Crystal record: Mn2Fe3Co3 (Pmma)

This crystal was derived from MnFe3 (P2/m; itself made from Fe by substitution) by relaxing it anew from a structure of space group P4/mmm, then making a 2 + 2 superlattice of Fe and Co (110) planes.

The geometry is from PBEsol (GPAW, 650 eV cutoff) under symmetry constraints. Single-point runs followed with r2SCAN (VASP) and all-electron LDA (FLEUR). Values from the machine-learned potential MACE-MPA-0 follow a separate relaxation.

Computing times, on virtual CPUs of a shared Intel Xeon server
Method | k-points | One run
PBEsol (GPAW) | 9×6×4 | 20 min on 8 CPUs
LDA (FLEUR) | 9×6×4 | not given
r2SCAN (VASP) | 9×6×4 | not given
MACE-MPA-0 | n/a | under 1 s on 1 CPU
One run is the wall time to compute the 16-atom cell from scratch, at fixed geometry with those k-points, plus any analysis of its bands, orbitals and charges, which differs between methods.

The formation energy's elemental references include antiferromagnetic fcc Mn. The density of states is a broadened average over interpolated bands, and can be 20% or more from the value at the Fermi level itself. The spins were started parallel, and another order may lie lower.

Orthorhombic, Pmma (No. 51), with a = 3.934 Å, b = 5.649 Å, c = 7.852 Å
Mn 2f (1/4, 1/2, 0.626), 2f (1/4, 1/2, 0.123)
Co 4k (1/4, 0.254, 0.375), 2e (1/4, 0, 0.623)
Fe 4k (3/4, 0.250, 0.125), 2e (1/4, 0, 0.126)

Property | Method and value
Formation energy (eV/atom) | PBEsol gives 0.078, MACE-MPA-0 gives 0.050
Spin moment per atom (μB) | PBEsol gives 1.86, r2SCAN gives 2.34, LDA gives 1.74
Volume per atom (Å³) | PBEsol gives 10.91, MACE-MPA-0 gives 11.55
Bulk modulus (GPa) | MACE-MPA-0 gives 148
Density of states within 0.4 eV of E_F (states/eV per atom) | PBEsol gives 1.24, r2SCAN gives 0.79, LDA gives 1.44

It has no band gap in PBEsol, and the states at the Fermi level are mainly Co d, Mn d and Fe d.

At 0 K, MACE-MPA-0 finds no imaginary vibration in a supercell of 64 atoms. In PBEsol it is unstable against its elements.